Relaxed structures: TiV2SnS8

In TiV2SnS8, a fraction x of the V atoms was replaced by Mo. Every composition used one cell of 12 atoms with 2 of these sites, and the atoms and the lattice relaxed.

TiV2SnS8 (P2/m), spin-polarized, relaxed in r2SCAN+D3(BJ):
{"group": "P2/m", "cell": {"a": 6.024, "b": 3.402, "c": 11.36, "beta": 90.37}, "sites": [["S", "2m", 0.3372, 0, 0.3804], ["S", "2m", 0.3477, 0, 0.8753], ["S", "2n", 0.1705, 0.5, 0.6219], ["S", "2n", 0.1863, 0.5, 0.1282], ["Sn", "1a", 0, 0, 0], ["Ti", "1c", 0, 0, 0.5], ["V", "1e", 0.5, 0.5, 0], ["V", "1h", 0.5, 0.5, 0.5]]}

TiV2SnS8 (P2/m), spin-polarized, relaxed in HSE06+D3(BJ):
{"group": "P2/m", "cell": {"a": 5.952, "b": 3.367, "c": 10.928, "beta": 90.47}, "sites": [["S", "2m", 0.3368, 0, 0.3763], ["S", "2m", 0.3485, 0, 0.8702], ["S", "2n", 0.1669, 0.5, 0.627], ["S", "2n", 0.1852, 0.5, 0.1326], ["Sn", "1a", 0, 0, 0], ["Ti", "1c", 0, 0, 0.5], ["V", "1e", 0.5, 0.5, 0], ["V", "1h", 0.5, 0.5, 0.5]]}

TiVMoSnS8 (P2/m), spin-polarized, unstable to distortion according to a learned potential, relaxed in rVV10:
{"group": "P2/m", "cell": {"a": 6.262, "b": 3.438, "c": 11.275, "beta": 90.45}, "sites": [["Mo", "1e", 0.5, 0.5, 0], ["S", "2m", 0.3392, 0, 0.6203], ["S", "2m", 0.3446, 0, 0.1302], ["S", "2n", 0.1687, 0.5, 0.3775], ["S", "2n", 0.198, 0.5, 0.8672], ["Sn", "1a", 0, 0, 0], ["Ti", "1c", 0, 0, 0.5], ["V", "1h", 0.5, 0.5, 0.5]]}

TiVMoSnS8 (P2/m), spin-polarized, unstable to distortion according to a learned potential, relaxed in HSE06+D3(BJ):
{"group": "P2/m", "cell": {"a": 6.054, "b": 3.377, "c": 10.867, "beta": 90.45}, "sites": [["Mo", "1e", 0.5, 0.5, 0], ["S", "2m", 0.3356, 0, 0.377], ["S", "2m", 0.3433, 0, 0.8658], ["S", "2n", 0.1671, 0.5, 0.6263], ["S", "2n", 0.1801, 0.5, 0.135], ["Sn", "1a", 0, 0, 0], ["Ti", "1c", 0, 0, 0.5], ["V", "1h", 0.5, 0.5, 0.5]]}

TiMo2SnS8 (P2/m), spin-polarized, unstable to distortion according to a learned potential, relaxed in rVV10:
{"group": "P2/m", "cell": {"a": 6.257, "b": 3.435, "c": 11.384, "beta": 90.86}, "sites": [["Mo", "1e", 0.5, 0.5, 0], ["Mo", "1h", 0.5, 0.5, 0.5], ["S", "2m", 0.3343, 0, 0.626], ["S", "2m", 0.3455, 0, 0.1291], ["S", "2n", 0.1651, 0.5, 0.3761], ["S", "2n", 0.196, 0.5, 0.8683], ["Sn", "1a", 0, 0, 0], ["Ti", "1c", 0, 0, 0.5]]}

TiMo2SnS8 (P2/m), spin-polarized, unstable to distortion according to a learned potential, relaxed in HSE06+D3(BJ):
{"group": "P2/m", "cell": {"a": 6.08, "b": 3.386, "c": 11.028, "beta": 90.42}, "sites": [["Mo", "1e", 0.5, 0.5, 0], ["Mo", "1h", 0.5, 0.5, 0.5], ["S", "2m", 0.3281, 0, 0.3726], ["S", "2m", 0.3415, 0, 0.8687], ["S", "2n", 0.166, 0.5, 0.6254], ["S", "2n", 0.1798, 0.5, 0.1328], ["Sn", "1a", 0, 0, 0], ["Ti", "1c", 0, 0, 0.5]]}
